Relaxed structures: Zr2N2O

Films of Zr2N2O with (001) faces were cut to different thicknesses. Each has the bulk's composition, and bare surfaces. Indices refer to the conventional cell of the ordered crystal (Pnma). The in-plane lattice was held at the bulk's, and all atoms relaxed.

The (001) surface of Zr2N2O (Pnma), 4.2 Å film, relaxed in PBEsol (VASP):
10
Lattice="8.4728 0 0 0 3.1085 0 0 0 16.2166" pbc="T T F"
O 2.115 0.777 6.354
Zr 0.227 0.777 6.808
N 4.912 2.331 7.224
N 7.589 2.331 7.416
Zr 3.012 2.331 7.753
Zr 5.461 0.777 8.464
N 0.884 0.777 8.8
N 3.561 0.777 8.993
Zr 8.246 2.331 9.409
O 6.358 2.331 9.863

The (001) surface of Zr2N2O (Pnma), 8.4 Å film, relaxed in PBEsol (VASP):
20
Lattice="8.4728 0 0 0 3.1085 0 0 0 20.4194" pbc="T T F"
O 2.161 0.777 6.364
Zr 0.202 0.777 6.821
N 4.827 2.331 6.803
N 7.396 2.331 6.918
Zr 3.058 2.331 7.527
Zr 5.801 0.777 7.802
N 0.623 0.777 8.774
N 3.755 0.777 8.905
O 6.212 2.331 9.401
Zr 8.329 2.331 9.89
Zr 4.092 2.331 10.53
O 1.976 2.331 11.018
N 7.991 0.777 11.515
N 4.859 0.777 11.645
Zr 1.564 0.777 12.617
Zr 7.295 2.331 12.892
N 3.159 2.331 13.501
Zr 4.439 0.777 13.598
N 0.59 2.331 13.617
O 6.398 0.777 14.056

The (001) surface of Zr2N2O (Pnma), 12.6 Å film, relaxed in PBEsol (VASP):
30
Lattice="8.4728 0 0 0 3.1085 0 0 0 24.6221" pbc="T T F"
O 2.294 0.777 6.401
Zr 0.323 0.777 6.786
N 4.848 2.331 7.066
N 7.577 2.331 7.293
Zr 3.013 2.331 7.808
Zr 5.79 0.777 8.027
N 1.068 0.777 8.636
N 3.852 0.777 9.154
Zr 0.051 2.331 9.645
O 6.335 2.331 9.649
O 1.931 2.331 10.833
Zr 4.15 2.331 10.785
N 8.121 0.777 11.196
N 5.254 0.777 11.76
Zr 6.923 2.331 12.229
Zr 1.55 0.777 12.394
N 3.218 2.331 12.862
N 0.352 2.331 13.426
Zr 4.323 0.777 13.837
O 6.542 0.777 13.789
O 2.138 0.777 14.973
Zr 8.422 0.777 14.977
N 4.621 2.331 15.468
N 7.405 2.331 15.986
Zr 2.683 2.331 16.595
Zr 5.46 0.777 16.814
N 0.896 0.777 17.329
N 3.625 0.777 17.556
Zr 8.15 2.331 17.836
O 6.179 2.331 18.221

The (001) surface of Zr2N2O (Pnma), 16.8 Å film, relaxed in PBEsol (VASP):
40
Lattice="8.4728 0 0 0 3.1085 0 0 0 28.8249" pbc="T T F"
O 2.209 0.777 6.429
Zr 0.23 0.777 6.766
N 4.73 2.331 7.048
N 7.471 2.331 7.227
Zr 2.914 2.331 7.839
Zr 5.702 0.777 7.977
N 0.943 0.777 8.634
N 3.786 0.777 9.166
O 6.25 2.331 9.594
Zr 8.424 2.331 9.653
O 1.85 2.331 10.783
Zr 4.16 2.331 10.77
N 8.046 0.777 11.231
N 5.269 0.777 11.782
Zr 1.519 0.777 12.335
Zr 6.913 2.331 12.326
N 3.177 2.331 12.772
N 0.366 2.331 13.456
Zr 4.266 0.777 13.789
O 6.504 0.777 13.917
O 2.268 0.777 14.908
Zr 0.029 0.777 15.036
N 4.603 2.331 15.369
N 7.413 2.331 16.053
Zr 5.755 0.777 16.49
Zr 2.677 2.331 16.499
N 1.032 0.777 17.043
N 3.809 0.777 17.593
O 6.086 2.331 18.042
Zr 8.396 2.331 18.055
O 2.014 2.331 19.231
Zr 4.187 2.331 19.172
N 8.023 0.777 19.659
N 5.179 0.777 20.19
Zr 1.466 0.777 20.848
Zr 7.151 2.331 20.986
N 3.235 2.331 21.598
N 0.494 2.331 21.777
Zr 4.467 0.777 22.059
O 6.445 0.777 22.396
